Relaxed structures: Sn2Ge3SiN8

One point defect at a time was put into Sn2Ge3SiN8: N vacancy (next to 2 Ge and 2 Sn); Si-on-Ge antisite (4-fold site); Sn vacancy. The perfect cell has 28 atoms. Its lattice was held, and the atoms relaxed.

Sn2Ge3SiN8 (Imm2), relaxed in r2SCAN (VASP):
{"group": "Imm2", "cell": {"a": 5.952, "b": 5.989, "c": 8.419}, "sites": [["Ge", "2b", 0, 0.5, 0.7444], ["Ge", "4c", 0.2488, 0, 0.8757], ["N", "4c", 0.2432, 0, 0.6318], ["N", "4c", 0.2478, 0, 0.1121], ["N", "4d", 0, 0.2316, 0.8735], ["N", "4d", 0, 0.2576, 0.3807], ["Si", "2a", 0, 0, 0.5061], ["Sn", "4d", 0, 0.251, 0.1261]]}

Sn2Ge3SiN8 (Imm2), relaxed in PBEsol (GPAW):
{"group": "Imm2", "cell": {"a": 5.957, "b": 5.99, "c": 8.429}, "sites": [["Ge", "2b", 0, 0.5, 0.745], ["Ge", "4c", 0.2491, 0, 0.8755], ["N", "4c", 0.2438, 0, 0.6321], ["N", "4c", 0.2469, 0, 0.112], ["N", "4d", 0, 0.2313, 0.8739], ["N", "4d", 0, 0.2583, 0.3803], ["Si", "2a", 0, 0, 0.5056], ["Sn", "4d", 0, 0.251, 0.1259]]}

A neutral N vacancy (next to 2 Ge and 2 Sn) in Sn2Ge3SiN8 (Imm2), 28-atom cell, relaxed in r2SCAN (VASP):
27
Lattice="-5.9525 0 0 0 -5.9891 0 0 0 8.4188" pbc="T T T"
Si -3.016 -2.995 0.067
N -4.465 0 0.985
Sn -0.062 -4.534 1.053
N -4.492 -2.995 1.095
N -1.56 -2.995 1.107
Sn -0.062 -1.455 1.053
Ge -2.866 0 2.059
Ge -4.453 -2.995 3.122
N -0.033 -4.455 3.196
N -3.005 -4.353 3.174
Ge -1.525 -2.995 3.196
N -3.005 -1.636 3.174
N -0.033 -1.534 3.196
Si -5.946 0 4.234
N -4.479 -2.995 5.144
N -1.516 -2.995 5.187
Sn -3.013 -4.492 5.276
Sn -3.013 -1.497 5.276
N -4.515 0 5.322
N -1.45 0 5.29
Ge -5.95 -2.995 6.259
Ge -1.325 0 7.207
N -5.91 -4.591 7.341
N -5.91 -1.398 7.341
N -2.944 -4.547 7.45
N -2.944 -1.442 7.45
Ge -4.377 0 7.458

A neutral N vacancy (next to 2 Ge and 2 Sn) in Sn2Ge3SiN8 (Imm2), 28-atom cell, relaxed in PBEsol (GPAW):
27
Lattice="-5.9567 0 0 0 -5.99 0 0 0 8.4292" pbc="T T T"
Si -3.016 -2.995 0.058
N -4.472 0 0.985
Sn -0.051 -4.53 1.058
N -4.496 -2.995 1.097
N -1.555 -2.995 1.113
Sn -0.051 -1.46 1.058
Ge -2.851 0 2.051
Ge -4.457 -2.995 3.127
N -0.03 -4.451 3.199
N -3.003 -4.359 3.176
Ge -1.524 -2.995 3.196
N -3.003 -1.631 3.176
N -0.03 -1.539 3.199
Si -5.95 0 4.236
N -4.475 -2.995 5.149
N -1.521 -2.995 5.192
Sn -3.012 -4.493 5.277
Sn -3.012 -1.497 5.277
N -4.517 0 5.341
N -1.456 0 5.296
Ge -5.956 -2.995 6.278
Ge -1.357 0 7.228
N -5.921 -4.597 7.361
N -5.921 -1.393 7.361
N -2.944 -4.553 7.456
N -2.944 -1.437 7.456
Ge -4.399 0 7.451

A neutral Si-on-Ge antisite (4-fold site) in Sn2Ge3SiN8 (Imm2), 28-atom cell, relaxed in r2SCAN (VASP):
28
Lattice="-5.9525 0 0 0 -5.9891 0 0 0 8.4188" pbc="T T T"
Si -2.976 -2.995 0.054
N -4.419 0 1.002
N -1.534 0 1.002
Sn 0 -4.5 1.078
N -4.43 -2.995 1.106
N -1.522 -2.995 1.106
Sn 0 -1.489 1.078
Si -2.976 0 2.051
N -2.976 -4.45 3.095
Ge -4.452 -2.995 3.144
Ge -1.501 -2.995 3.144
N -2.976 -1.539 3.095
N 0 -4.44 3.21
N 0 -1.549 3.21
Si 0 0 4.262
N -4.443 -2.995 5.14
N -1.509 -2.995 5.14
Sn -2.976 -4.507 5.245
Sn -2.976 -1.482 5.245
N -4.51 0 5.326
N -1.443 0 5.326
Ge 0 -2.995 6.265
N 0 -4.61 7.372
N -2.976 -4.536 7.405
N -2.976 -1.453 7.405
N 0 -1.379 7.372
Ge -4.459 0 7.387
Ge -1.493 0 7.387

A neutral Si-on-Ge antisite (4-fold site) in Sn2Ge3SiN8 (Imm2), 28-atom cell, relaxed in PBEsol (GPAW):
28
Lattice="-5.9567 0 0 0 -5.99 0 0 0 8.4292" pbc="T T T"
Si -2.978 -2.995 0.049
N -4.426 0 1.001
N -1.53 0 1.001
Sn 0 -4.501 1.078
N -4.438 -2.995 1.109
N -1.519 -2.995 1.109
Sn 0 -1.489 1.078
Si -2.978 0 2.059
N -2.978 -4.446 3.102
Ge -4.455 -2.995 3.146
Ge -1.502 -2.995 3.146
N -2.978 -1.544 3.102
N 0 -4.437 3.211
N 0 -1.553 3.211
Si 0 0 4.262
N -4.441 -2.995 5.146
N -1.515 -2.995 5.146
Sn -2.978 -4.507 5.252
Sn -2.978 -1.483 5.252
N -4.509 0 5.336
N -1.447 0 5.336
Ge 0 -2.995 6.279
N 0 -4.613 7.385
N -2.978 -4.54 7.412
N -2.978 -1.45 7.412
N 0 -1.377 7.385
Ge -4.46 0 7.396
Ge -1.496 0 7.396

A neutral Sn vacancy in Sn2Ge3SiN8 (Imm2), 28-atom cell, spin-polarized, relaxed in r2SCAN (VASP):
27
Lattice="-5.9525 0 0 0 -5.9891 0 0 0 8.4188" pbc="T T T"
Si -2.976 -2.976 0.057
N -4.467 -0.014 0.971
N -1.485 -0.014 0.971
N -4.391 -2.975 1.095
N -1.562 -2.975 1.095
Sn 0 -1.542 1.05
Ge -2.976 -0.01 2.08
N -2.976 -4.403 3.141
Ge -4.466 -3.079 3.058
Ge -1.487 -3.079 3.058
N -2.976 -1.627 3.136
N 0 -1.593 3.192
N 0 -4.481 3.287
Si 0 -0.075 4.277
N -4.459 -3.005 5.13
N -1.494 -3.005 5.13
Sn -2.976 -4.502 5.267
Sn -2.976 -1.497 5.27
N -4.512 -0.002 5.335
N -1.44 -0.002 5.335
Ge 0 -2.906 6.245
N 0 -4.559 7.281
N -2.976 -4.524 7.416
N -2.976 -1.428 7.431
N 0 -1.319 7.366
Ge -4.475 -5.896 7.46
Ge -1.477 -5.896 7.46

A neutral Sn vacancy in Sn2Ge3SiN8 (Imm2), 28-atom cell, spin-polarized, relaxed in PBEsol (GPAW):
27
Lattice="-5.9567 0 0 0 -5.99 0 0 0 8.4292" pbc="T T T"
Si -2.978 -2.959 0.045
N -4.479 -0.001 0.973
N -1.478 -0.001 0.973
N -4.396 -2.969 1.098
N -1.561 -2.969 1.098
Sn 0 -1.521 1.058
Ge -2.978 -0.037 2.072
N -2.978 -4.423 3.147
Ge -4.493 -3.13 3.066
Ge -1.463 -3.13 3.066
N -2.978 -1.661 3.129
N 0 -1.612 3.199
N 0 -4.495 3.279
Si 0 -0.046 4.259
N -4.455 -3.003 5.136
N -1.502 -3.003 5.136
Sn -2.978 -4.505 5.272
Sn -2.978 -1.498 5.274
N -4.507 -0.006 5.339
N -1.45 -0.006 5.339
Ge 0 -2.936 6.278
N 0 -4.539 7.32
N -2.978 -4.51 7.421
N -2.978 -1.411 7.44
N 0 -1.308 7.374
Ge -4.498 -5.857 7.47
Ge -1.459 -5.857 7.47
